Relaxed structures: NiF2

In NiF2, every Ni atom was replaced by Cu, Pd or Pt. Each began in the structure of NiF2, and the atoms and the lattice relaxed within its symmetry.

NiF2 (P42/mnm), spin-polarized, relaxed in r2SCAN (VASP):
{"group": "P4_2/mnm", "cell": {"a": 4.644, "c": 3.063}, "sites": [["F", "4f", 0.1972, 0.8028, 0.5], ["Ni", "2a", 0, 0, 0]]}

NiF2 (P42/mnm), spin-polarized, relaxed in LDA (SIESTA):
{"group": "P4_2/mnm", "cell": {"a": 4.547, "c": 3.007}, "sites": [["F", "4f", 0.1977, 0.8023, 0.5], ["Ni", "2a", 0, 0, 0]]}

CuF2 (P42/mnm), spin-polarized, not the ground state, unstable to distortion according to a learned potential, relaxed in r2SCAN (VASP):
{"group": "P4_2/mnm", "cell": {"a": 4.514, "c": 3.282}, "sites": [["Cu", "2a", 0, 0, 0], ["F", "4f", 0.2061, 0.7939, 0.5]]}

CuF2 (P42/mnm), spin-polarized, not the ground state, unstable to distortion according to a learned potential, relaxed in LDA (SIESTA):
{"group": "P4_2/mnm", "cell": {"a": 4.538, "c": 3.095}, "sites": [["Cu", "2a", 0, 0, 0], ["F", "4f", 0.2008, 0.7992, 0.5]]}

PtF2 (P42/mnm), unstable to distortion according to a learned potential, relaxed in LDA (SIESTA) (doubtful: a missing or small moment may come from starting with too little spin, or none):
{"group": "P4_2/mnm", "cell": {"a": 4.632, "c": 3.704}, "sites": [["F", "4f", 0.1895, 0.8105, 0.5], ["Pt", "2a", 0, 0, 0]]}

PtF2 (P42/mnm), held on the lattice of NiF2, relaxed in r2SCAN (VASP) (doubtful):
{"group": "P4_2/mnm", "cell": {"a": 4.644, "c": 3.063}, "sites": [["F", "4f", 0.2091, 0.7909, 0.5], ["Pt", "2a", 0, 0, 0]]}

PtF2 (P42/mnm), held on the lattice of NiF2, relaxed in PBEsol (GPAW) (doubtful: a missing or small moment may come from starting with too little spin, or none):
{"group": "P4_2/mnm", "cell": {"a": 4.637, "c": 3.043}, "sites": [["F", "4f", 0.21, 0.79, 0.5], ["Pt", "2a", 0, 0, 0]]}

PtF2 (P42/mnm), held on the lattice of NiF2, relaxed in LDA (SIESTA) (doubtful: a missing or small moment may come from starting with too little spin, or none):
{"group": "P4_2/mnm", "cell": {"a": 4.547, "c": 3.007}, "sites": [["F", "4f", 0.207, 0.793, 0.5], ["Pt", "2a", 0, 0, 0]]}
